Cubic W3Mn3B from first principles

The starting structure is that of W3Mn3C (Fd-3m), with C replaced by B.

Method
VASP relaxed the atoms and the lattice in PBE, with PBE PAW potentials (B, Mn_pv, W_sv), a 520 eV cutoff, Gaussian smearing of 0.1 eV and 4×4×4 k-points along the computed cell's own vectors. The spins are collinear and spin–orbit coupling is left out, so no moment has an orbital part. An atom's moment is the part within a sphere round it, so the atoms' moments needn't add up to the cell's. In a test, such moments on V to Ni lay typically 0.2 to 0.4 μB from measured ordered moments. In a test, a search of spin orders like the one below ended with antiparallel spins for three in four known antiferromagnets, and with parallel ones for seven in eight ferromagnets.

Computing times, on virtual CPUs of a shared Intel Xeon server
Method | k-points | Work | Runs | Total CPU time
PBE (VASP) | 4×4×4 | 1 cell of 28 atoms, relaxed | 4 | 4.7 h
A total includes any relaxation, mostly from another method's geometry, and further runs for band edges, spin states, other properties or references, whose cells and meshes can differ.

The PBE formation energy is against the pure elements, each relaxed by the same method, and has no fitted corrections. In a test on known compounds, such values lay typically 0.05 eV per atom from measured enthalpies, and over 0.18 in one case of ten. It doesn't show whether the crystal is stable against other compounds.

Results
Property | Method and value
Net spin moment of the 28-atom cell | PBE gives 7.25 μB
Formation energy | PBE gives −0.060 eV/atom
Volume | PBE gives 12.59 Å³ per atom

In PBE the state given has parallel spins, and no gap or one of under 0.1 eV. Its spins started with sizes of 4 μB on Mn. The crystal was first relaxed from a start with parallel spins, and two other patterns of signs were then tried at that geometry. The first state is the one given. The nearest other had antiparallel spins that cancel, and lay 6 meV per atom of Mn above it. So small a difference leaves the true order open. The relaxation kept the symmetry of the atoms and their starting spins. Any distortions of under 0.02 Å were then averaged out.

Structure
The crystal is cubic (Fd-3m). Its 28-atom cell in extended XYZ format, in Å:
28
Lattice="0 5.6061 5.6061 5.6061 0 5.6061 5.6061 5.6061 0" pbc="T T T"
B 7.008 7.008 7.008
B 4.205 4.205 7.008
B 7.008 4.205 4.205
B 4.205 7.008 4.205
Mn 1.402 1.402 1.402
Mn 1.927 1.927 3.679
Mn 3.679 1.927 1.927
Mn 6.482 10.337 6.482
Mn 10.337 6.482 6.482
Mn 10.337 10.337 10.337
Mn 6.482 6.482 10.337
Mn 1.927 3.679 1.927
Mn 1.402 4.205 4.205
Mn 4.205 4.205 1.402
Mn 4.205 1.402 4.205
Mn 3.679 3.679 3.679
W 5.606 7.866 5.606
W 5.606 3.346 5.606
W 8.409 6.149 8.409
W 10.669 8.409 8.409
W 6.149 8.409 8.409
W 8.409 10.669 8.409
W 5.606 5.606 3.346
W 8.409 8.409 6.149
W 5.606 5.606 7.866
W 3.346 5.606 5.606
W 8.409 8.409 10.669
W 7.866 5.606 5.606

Spin moments in μB, in the same order of atoms:
PBE: 0.00 0.00 0.00 0.00 0.35 0.88 0.88 0.88 0.88 0.88 0.88 0.88 0.35 0.35 0.35 0.88 −0.09 −0.09 −0.09 −0.09 −0.09 −0.09 −0.09 −0.09 −0.09 −0.09 −0.09 −0.09